Trigonal SrLaPt2As2 from first principles

The starting structure is a calculated one from the Alexandria database (agm004752334).

Structure relaxed by r2SCAN in our DFT code. Relaxed separately: PBEsol (our DFT code).

Computing times, on virtual CPUs of a shared AMD EPYC server
Method | k-points | One run
r2SCAN (our DFT code) | 9×9×4 | 35 s on 1 CPU
PBEsol (our DFT code) | 9×9×4 | 18 s on 1 CPU
SCAN (GPAW) | 9×9×4 | not given
HSE06 (our DFT code) | 7×7×3 | 67 s on 2 CPUs
One run is the wall time to compute the 6-atom cell from scratch, at fixed geometry with those k-points, plus any analysis of its bands, orbitals and charges, which differs between methods.

The plasma energy is the unscreened one, from the bands' slopes on the Fermi surface, which was sampled on a fine grid of its own, and not on the k-mesh. It is not the plasmon's energy, which is shifted by transitions between bands. Among metals that have been measured, Drude fits to optical data mostly come within 10% of such values for simple and noble metals. They are up to about 40% lower for transition metals and their compounds, and lower still for strongly correlated ones. The mean over directions is a root mean square, and can be far from the value in any one direction: here the values in the basal plane and along c differ by a factor of up to 8.2. In so anisotropic a metal, the value for the direction that conducts least is rough, and can be off twofold or more. Spin-orbit coupling can matter with Pt: in tests on metals with 5d elements, it lowered the plasma energy by 5% typically and 17% at most. The resistivity is only the part that phonons cause in a perfect, ordered crystal, by the Boltzmann equation with harmonic phonons and no thermal expansion. In tests, half of 74 compounds measured 1.1 to 2 times r2SCAN's value, or 1.2 to 2.1 times PBEsol's, in part from their defects. A quarter measured more, carbides often several times as much, and a few about a third less than was computed. Spin-orbit coupling is left out, and can matter with Pt: in tests with Ta, W, Re, Ir and Pt, leaving it out put the resistivity 4 to 36% low. The mean over directions is the inverse of the mean conductivity, and is near a polycrystal's value.

The crystal is trigonal, P-3m1 (No. 164), with a = 4.318 Å, c = 8.598 Å. Its sites are As 2d (2/3, 1/3, 0.255); Sr 1a (0, 0, 0); La 1b (0, 0, 1/2); Pt 2d (1/3, 2/3, 0.261).

At 0 K, r2SCAN finds no imaginary vibration in a supercell of 192 atoms.

Formation energy (eV/atom): r2SCAN gives −1.338, PBEsol gives −1.167
Volume per atom (Å³): r2SCAN gives 23.13, PBEsol gives 22.48
Resistivity from phonons at 300 K (mean over directions), in μΩ cm: r2SCAN gives 24.6, PBEsol gives 24.8
Drude plasma energy (mean over directions), in eV: r2SCAN gives 3.64, PBEsol gives 3.54

It has no band gap in r2SCAN, and the states at the Fermi level are mainly As p and Pt d. It has none in HSE06 either.